Relaxed structures from a DFT study of Si on Zr's site in Pb2ZrTiO6 (R3m)

They can include metastable forms and reference structures, such as a clean host or a free molecule. Learned potentials proposed many of the starting structures, and made any amorphous part.

A periodic cell (36 O, 12 Pb, 1 Si, 6 Ti and 5 Zr atoms), relaxed in DD-RSH-CAM:
60
Lattice="5.7339 -6.621 -4.7477 -2.867 8.2762 -4.7477 5.7339 6.621 4.7477" pbc="T T T"
O 3.076 0.169 -7.584
O 1.666 2.48 -7.594
Ti 2.7 1.565 -6.195
O 5.57 -1.602 -5.357
O 4.338 0.954 -5.358
O 3.011 3.277 -5.355
O 1.462 5.697 -5.403
O 4.348 5.732 -5.312
O 7.165 5.841 -5.263
Pb 2.978 -1.765 -4.812
Pb 5.405 3.227 -4.835
Zr 5.754 -0.009 -3.854
Zr 2.739 4.946 -3.906
Zr 8.558 5.101 -3.925
O -1 9.256 -3.168
O 4.175 -0.953 -2.963
O 7.169 -1.021 -2.889
O 1.229 4.088 -2.928
O 4.311 4.088 -2.861
O 2.899 6.692 -2.91
O 4.267 9.005 -2.885
O 5.565 1.728 -2.763
O 7.12 4.113 -2.764
O 1.54 9.164 -2.795
Pb 8.822 1.698 -2.525
Pb 5.303 6.551 -2.515
Pb 5.957 -3.325 -2.442
Pb -0.119 6.835 -2.439
Pb 2.894 1.644 -2.148
Ti 2.949 -1.751 -1.58
Ti -0.069 3.435 -1.577
Ti 5.923 3.372 -1.64
Ti 8.657 -1.638 -1.434
Ti 2.811 8.315 -1.41
O 2.774 -0.206 -0.732
O 1.169 2.506 -0.699
O 8.546 -0.028 -0.568
O 9.865 2.565 -0.62
O 5.528 4.883 -0.572
O 4.23 7.395 -0.602
O 4.341 12.262 -0.587
O 6.973 2.448 -0.484
O 7.161 7.419 -0.509
O 1.402 7.473 -0.537
O 2.928 9.865 -0.49
O 3.881 2.228 -0.167
Pb 0.488 0.291 -0.103
Pb 5.534 9.957 -0.056
Pb 5.747 0.19 0.003
Pb 2.925 4.769 0.029
Zr 5.697 6.558 0.845
Zr 8.718 1.552 0.864
Si 3.233 1.819 1.289
O 8.508 3.332 1.797
O 4.125 5.703 1.847
O 5.488 8.299 1.831
O 4.272 10.67 1.8
O 7.106 5.591 1.85
O 2.953 3.278 1.965
Pb 6.009 3.41 2.21

A periodic cell (36 O, 12 Pb, 1 Si, 6 Ti and 5 Zr atoms, charge -2), relaxed in DD-RSH-CAM:
60
Lattice="5.7339 -6.621 -4.7477 -2.867 8.2762 -4.7477 5.7339 6.621 4.7477" pbc="T T T"
O 4.368 2.618 -6.745
Ti 2.838 1.66 -6.077
O 5.645 -1.605 -5.404
O 1.404 5.708 -5.439
O 4.248 5.706 -5.343
O 7.056 5.705 -5.325
O 4.033 0.699 -5.021
O 2.53 3.16 -4.98
Pb 0.122 3.282 -4.891
Pb 2.929 -1.566 -4.829
Pb 5.82 3.449 -4.735
Zr 5.788 0.027 -3.91
Zr 2.847 5.023 -3.948
Zr 8.59 5.202 -3.901
Si -0.317 9.788 -3.136
O 4.33 -1.109 -2.977
O 1.093 4.351 -2.992
O 7.163 -1.061 -2.862
O 5.723 1.737 -2.858
O 4.254 4.123 -2.864
O 7.049 4.222 -2.861
O 2.593 6.78 -2.91
O 1.183 9.134 -2.898
O 4.057 9.101 -2.879
O 8.596 6.787 -2.756
O 7.158 9.088 -2.707
Pb 5.676 -3.062 -2.531
Pb 3.083 1.793 -2.467
Pb 8.727 1.933 -2.492
Pb 0.191 6.577 -2.485
Pb 5.841 6.633 -2.369
Pb 2.733 11.438 -2.401
Ti 2.813 -1.79 -1.646
Ti -0.099 3.435 -1.639
Ti 8.55 -1.554 -1.477
Ti 5.831 3.353 -1.499
Ti 2.895 8.234 -1.49
O 2.995 -0.15 -0.895
O 1.369 2.675 -0.947
O 4.404 2.546 -0.652
O 8.521 -0.057 -0.554
O 7.172 2.53 -0.605
O 10.001 2.502 -0.604
O 5.652 4.988 -0.584
O 4.193 7.423 -0.591
O 1.332 7.456 -0.605
O 2.718 9.884 -0.609
O 4.281 12.378 -0.588
O 7.016 7.375 -0.543
Pb 0.812 0.517 -0.182
Pb 5.294 0.275 -0.055
Pb 2.937 4.48 -0.034
Zr 8.628 1.567 0.877
Zr 5.662 6.551 0.932
O 2.79 3.124 1.84
O 8.545 3.332 1.812
O 7.227 5.675 1.792
O 5.565 8.386 1.763
O 4.141 5.577 1.885
O 4.152 10.662 1.863

A periodic cell (36 O, 12 Pb, 1 Si, 6 Ti and 5 Zr atoms, charge +1, net moment 1 μB), relaxed in DD-RSH-CAM:
60
Lattice="5.7339 -6.621 -4.7477 -2.867 8.2762 -4.7477 5.7339 6.621 4.7477" pbc="T T T"
O 4.4 2.359 -7.544
Ti 2.806 1.62 -6.179
O 5.548 -1.622 -5.365
O 7.107 5.687 -5.39
O 4.327 5.802 -5.42
O 4.248 0.773 -5.258
O 2.916 3.325 -5.335
O 1.446 5.897 -5.319
Pb 3.008 -1.525 -4.854
Pb 5.655 3.372 -4.753
Pb 2.69 8.204 -4.732
Zr 8.601 5.083 -3.978
Zr 2.788 4.937 -3.907
Zr 5.748 0.034 -3.848
Si 0.039 9.565 -3.449
O 7.296 -1.158 -3.022
O 4.455 4.275 -2.977
O 1.29 4.111 -2.889
O 7.153 4.052 -2.926
O 2.852 6.734 -2.909
O 4.216 9.043 -2.911
O 7.345 9.102 -2.915
O 4.233 -0.865 -2.827
O 5.709 1.748 -2.827
O 8.623 6.72 -2.837
O 1.451 9.066 -2.788
Pb 8.683 1.923 -2.532
Pb 5.574 6.565 -2.454
Pb 2.681 11.317 -2.514
Pb 5.866 -3.36 -2.447
Pb -0.053 6.524 -2.392
Pb 2.893 1.68 -2.158
Ti 2.855 -1.901 -1.679
Ti 8.62 -1.567 -1.459
Ti -0.077 3.341 -1.53
Ti 5.915 3.41 -1.549
Ti 2.86 8.175 -1.428
O 4.311 2.899 -0.661
O 8.634 -0.025 -0.598
O 7.153 2.521 -0.561
O 9.927 2.536 -0.62
O 1.252 2.611 -0.607
O 5.918 5.07 -0.643
O 4.289 7.402 -0.578
O 2.921 9.873 -0.595
O 1.426 7.412 -0.549
O 7.181 7.524 -0.502
O 4.357 12.491 -0.527
O 2.956 0.538 -0.162
Pb 0.248 0.18 0.036
Pb 5.639 9.788 -0.032
Pb 2.869 4.463 0.095
Zr 8.609 1.578 0.837
Zr 5.751 6.518 0.922
O 2.879 2.885 1.653
O 4.215 5.437 1.762
O 5.572 8.32 1.837
O 4.29 10.673 1.794
O 8.597 3.351 1.916
O 7.294 5.825 1.993

A periodic cell (36 O, 12 Pb, 6 Ti and 6 Zr atoms), relaxed in DD-RSH-CAM:
60
Lattice="5.7339 -6.621 -4.7477 -2.867 8.2762 -4.7477 5.7339 6.621 4.7477" pbc="T T T"
O 4.175 2.413 -7.607
Ti 2.938 1.66 -6.228
O 5.8 -1.672 -5.319
O 4.279 0.841 -5.28
O 2.796 3.286 -5.326
O 1.398 5.772 -5.321
O 4.299 5.805 -5.324
O 7.146 5.797 -5.321
Pb 0.144 3.332 -4.736
Pb 5.883 3.302 -4.739
Pb 8.506 8.291 -4.733
Zr 5.699 -0.014 -3.878
Zr 8.688 4.945 -3.851
Zr 2.956 4.97 -3.876
O 4.258 -0.935 -2.854
O 7.288 -0.847 -2.895
O 5.855 1.733 -2.883
O 4.402 4.034 -2.858
O 1.42 4.071 -2.903
O 7.117 4.103 -2.901
O 2.765 6.699 -2.872
O 8.517 6.693 -2.871
O 1.462 9.037 -2.894
O 4.172 9.022 -2.864
O 7.184 9.009 -2.894
Pb 5.55 -3.258 -2.418
Pb 8.44 1.595 -2.422
Pb 2.756 1.761 -2.409
Pb 0.225 6.628 -2.423
Pb 5.968 6.637 -2.428
Ti 8.575 -1.669 -1.485
Ti 2.822 -1.62 -1.476
Ti -0.052 3.301 -1.474
Ti 5.697 3.315 -1.479
Ti 2.935 8.284 -1.478
O 2.871 -0.026 -0.559
O 8.608 -0.013 -0.595
O 1.458 2.484 -0.582
O 4.34 2.465 -0.559
O 7.183 2.476 -0.586
O 5.801 4.935 -0.57
O 1.442 7.446 -0.584
O 7.174 7.434 -0.582
O 2.808 9.912 -0.57
O 4.291 12.414 -0.577
O 10.096 2.468 -0.535
O 4.271 7.45 -0.532
Pb 5.619 0.029 0.016
Pb 8.535 4.942 0.021
Pb 2.825 4.994 0.017
Zr 8.535 1.638 0.884
Zr 2.805 1.661 0.9
Zr 5.723 6.635 0.88
O 2.888 3.406 1.874
O 8.636 3.378 1.861
O 4.262 5.703 1.874
O 7.269 5.719 1.863
O 5.837 8.363 1.884
O 4.437 10.693 1.899
Pb 5.618 3.378 2.349

A periodic cell (36 O, 12 Pb, 1 Si, 6 Ti and 5 Zr atoms, charge +1, net moment 1 μB), relaxed in HSE06:
60
Lattice="5.7339 -6.621 -4.7477 -2.867 8.2762 -4.7477 5.7339 6.621 4.7477" pbc="T T T"
O 3.165 0.255 -7.754
O 1.764 2.508 -7.714
Ti 2.763 1.602 -6.179
O 4.318 0.864 -5.369
O 1.437 5.694 -5.364
O 5.596 -1.666 -5.308
O 2.99 3.247 -5.332
O 4.359 5.699 -5.279
O 7.151 5.824 -5.26
Pb 2.983 -1.725 -4.832
Pb 5.451 3.302 -4.846
Zr 8.589 5.058 -3.988
Zr 2.753 4.94 -3.88
Zr 5.737 0.012 -3.847
O -0.976 9.248 -3.06
O 7.145 -1.022 -2.865
O 4.165 -0.927 -2.901
O 4.341 4.074 -2.85
O 2.896 6.678 -2.883
O 4.327 8.983 -2.857
O 5.591 1.717 -2.752
O 1.304 4.02 -2.846
O 1.575 9.181 -2.771
O 7.147 4.125 -2.744
Pb 8.79 1.601 -2.577
Pb 5.323 6.631 -2.577
Pb 5.946 -3.236 -2.473
Pb -0.063 6.782 -2.479
Pb 2.843 1.641 -2.167
Ti 2.932 -1.775 -1.575
Ti -0.108 3.428 -1.59
Ti 5.921 3.39 -1.645
Ti 8.661 -1.651 -1.445
Ti 2.816 8.293 -1.408
O 2.626 -0.243 -0.653
O 9.814 2.579 -0.678
O 8.539 -0.032 -0.572
O 1.079 2.339 -0.64
O 4.246 7.368 -0.608
O 7.168 7.418 -0.576
O 4.332 12.194 -0.646
O 5.527 4.851 -0.527
O 1.419 7.442 -0.518
O 6.944 2.413 -0.438
O 2.946 9.821 -0.421
O 3.869 2.187 -0.18
Pb 5.569 9.943 -0.085
Pb 5.755 0.246 -0.04
Pb 2.928 4.826 0
Pb 0.526 0.291 0.085
Zr 8.719 1.581 0.814
Zr 5.703 6.569 0.826
Si 3.251 1.827 1.31
O 8.529 3.344 1.786
O 7.113 5.596 1.833
O 4.113 5.747 1.841
O 5.471 8.325 1.786
O 4.349 10.77 1.819
O 2.959 3.301 1.956
Pb 6.02 3.421 2.091

A periodic cell (36 O, 12 Pb, 1 Si, 6 Ti and 5 Zr atoms), relaxed in r2SCAN:
60
Lattice="5.7339 -6.621 -4.7477 -2.867 8.2762 -4.7477 5.7339 6.621 4.7477" pbc="T T T"
O 3.098 0.167 -7.578
O 1.671 2.489 -7.595
Ti 2.733 1.577 -6.215
O 5.555 -1.595 -5.353
O 3.032 3.292 -5.351
O 1.466 5.696 -5.394
O 4.38 0.972 -5.347
O 4.343 5.731 -5.272
O 7.141 5.826 -5.251
Pb 2.973 -1.756 -4.868
Pb 5.45 3.254 -4.885
Zr 5.745 -0.005 -3.87
Zr 2.763 4.942 -3.918
Zr 8.553 5.087 -3.941
O -1.035 9.237 -3.134
O 4.158 -0.943 -2.954
O 7.148 -1.043 -2.866
O 1.25 4.076 -2.91
O 2.901 6.696 -2.887
O 4.321 4.089 -2.814
O 4.267 8.997 -2.84
O 1.519 9.158 -2.799
O 5.555 1.704 -2.712
O 7.128 4.098 -2.721
Pb 8.804 1.695 -2.569
Pb 5.354 6.563 -2.562
Pb 5.942 -3.335 -2.513
Pb -0.098 6.835 -2.511
Pb 2.888 1.649 -2.209
Ti 2.942 -1.739 -1.582
Ti 5.879 3.348 -1.612
Ti -0.065 3.423 -1.581
Ti 8.636 -1.636 -1.466
Ti 2.828 8.303 -1.439
O 2.784 -0.175 -0.675
O 8.507 -0.012 -0.566
O 1.19 2.503 -0.635
O 9.848 2.579 -0.611
O 4.265 7.402 -0.585
O 4.343 12.258 -0.564
O 5.518 4.872 -0.515
O 7.178 7.408 -0.502
O 1.431 7.452 -0.51
O 2.921 9.869 -0.466
O 6.954 2.427 -0.41
Pb 0.45 0.264 -0.151
O 3.914 2.262 -0.191
Pb 5.748 0.172 -0.066
Pb 5.551 9.963 -0.112
Pb 2.923 4.791 -0.034
Zr 8.696 1.555 0.851
Zr 5.707 6.569 0.851
Si 3.206 1.811 1.255
O 8.491 3.336 1.812
O 4.279 10.666 1.81
O 7.11 5.607 1.899
O 4.115 5.726 1.857
O 5.505 8.31 1.873
O 2.922 3.27 1.962
Pb 5.99 3.403 2.152

A periodic cell (36 O, 12 Pb, 1 Si, 6 Ti and 5 Zr atoms, charge -2), relaxed in r2SCAN:
60
Lattice="5.7339 -6.621 -4.7477 -2.867 8.2762 -4.7477 5.7339 6.621 4.7477" pbc="T T T"
O 4.384 2.626 -6.764
Ti 2.84 1.661 -6.1
O 5.628 -1.595 -5.381
O 1.415 5.7 -5.413
O 4.266 5.661 -5.336
O 7.053 5.689 -5.317
O 4.027 0.692 -4.987
Pb 2.925 -1.579 -4.875
O 2.531 3.157 -4.939
Pb 0.108 3.298 -4.94
Pb 5.831 3.449 -4.766
Zr 5.783 0.023 -3.917
Zr 2.853 5.022 -3.943
Zr 8.586 5.182 -3.925
Si -0.298 9.801 -3.184
O 4.33 -1.119 -2.955
O 1.087 4.364 -2.972
O 7.162 -1.07 -2.867
O 2.603 6.784 -2.898
O 1.207 9.14 -2.901
O 4.066 9.111 -2.871
O 5.706 1.725 -2.815
O 4.248 4.105 -2.809
O 7.045 4.218 -2.83
O 8.6 6.795 -2.758
O 7.18 9.09 -2.695
Pb 5.673 -3.095 -2.565
Pb 3.066 1.777 -2.51
Pb 8.721 1.916 -2.532
Pb 0.173 6.589 -2.534
Pb 5.837 6.639 -2.408
Ti 2.831 -1.767 -1.65
Ti -0.088 3.424 -1.635
Ti 8.547 -1.578 -1.514
Ti 5.81 3.342 -1.484
Ti 2.882 8.257 -1.508
O 3.025 -0.101 -0.855
O 1.416 2.668 -0.908
O 4.369 2.523 -0.586
O 7.181 2.508 -0.57
O 10.01 2.481 -0.561
O 5.634 4.996 -0.564
O 4.19 7.431 -0.562
O 1.306 7.495 -0.596
O 2.707 9.918 -0.57
O 4.287 12.391 -0.566
O 8.508 -0.062 -0.543
O 7.006 7.378 -0.541
Pb 0.785 0.489 -0.191
Pb 5.313 0.267 -0.118
Pb 2.938 4.495 -0.115
Zr 8.635 1.567 0.851
Zr 5.668 6.568 0.926
O 2.795 3.148 1.825
O 8.53 3.326 1.831
O 7.235 5.691 1.813
O 5.565 8.404 1.786
O 4.144 5.579 1.88
O 4.133 10.651 1.889
Pb 5.611 3.176 2.263
